Crystal record: RuPN (Pmn21)

RuPN was derived from RuN2 (Pnnm) by replacing 50% of the N by P in an ordered pattern.

We optimised the atoms and lattice with plane-wave r2SCAN in VASP, keeping the symmetry. We then ran the hybrid HSE06 (VASP) and the hybrid HSE12 (VASP) on the result. For comparison we relaxed it with the machine-learned potential MACE-MPA-0.

Computing times, on virtual CPUs of a shared Intel Xeon server
Method | k-points | One run
r2SCAN (VASP) | 9×7×13 | not given
r2SCAN (GPAW) | 9×7×13 | 4.8 min on 8 CPUs
rSCAN (Quantum ESPRESSO) | 9×7×13 | not given
OFR2 (VASP) | 9×7×13 | not given
HSE06 (VASP) | 5×4×7 | not given
HSE12 (VASP) | 5×4×7 | not given
MACE-MPA-0 | n/a | under 1 s on 1 CPU
PBEsol+DMFT (w2dynamics) | 12×8×6 | not given
One run is the wall time to compute the 6-atom cell from scratch, at fixed geometry with those k-points, plus any analysis of its bands, orbitals and charges, which differs between methods. DMFT's k-points and times are for primitive cells, which can have fewer atoms, and one run covers its bands and all the iterations of its loop.

The formation energy's elemental references include orthorhombic P. HSE12 is a refit of the screened hybrid HSE06, with more exact exchange.

{"space_group": "Pmn21 (No. 31)", "abc_angstrom": [2.8, 4.546, 5.429], "angles": [90, 90, 90], "sites": [["N", "2a", 0, 0.9055, 0.3977], ["P", "2a", 0, 0.6278, 0.6055], ["Ru", "2a", 0, 0.7759, 0.9969]]}

At 0 K, MACE-MPA-0 finds no imaginary vibration in a supercell of 48 atoms.

Property | Method and value
Band gap (eV) | r2SCAN gives 0.05, HSE06 gives 0.53, HSE12 gives 0.77
Formation energy (eV/atom) | r2SCAN gives −0.303, MACE-MPA-0 gives −0.069
Volume per atom (Å³) | r2SCAN gives 11.52, MACE-MPA-0 gives 11.88
Bulk modulus (GPa) | MACE-MPA-0 gives 133

In GPAW, r2SCAN gives a formation energy of −0.257 eV/atom. Dynamical mean-field theory (PBEsol+DMFT in w2dynamics; U = 4.8 eV and J = 0.62 eV on Ru d; a static U of 6 eV on N p and 2 eV on P p) describes the paramagnet at 600 K. Such results depend on U and J, and some true Mott insulators stay metals. The paramagnet is a semimetal, or has a gap too narrow to survive at this temperature. It has no large unscreened d moment.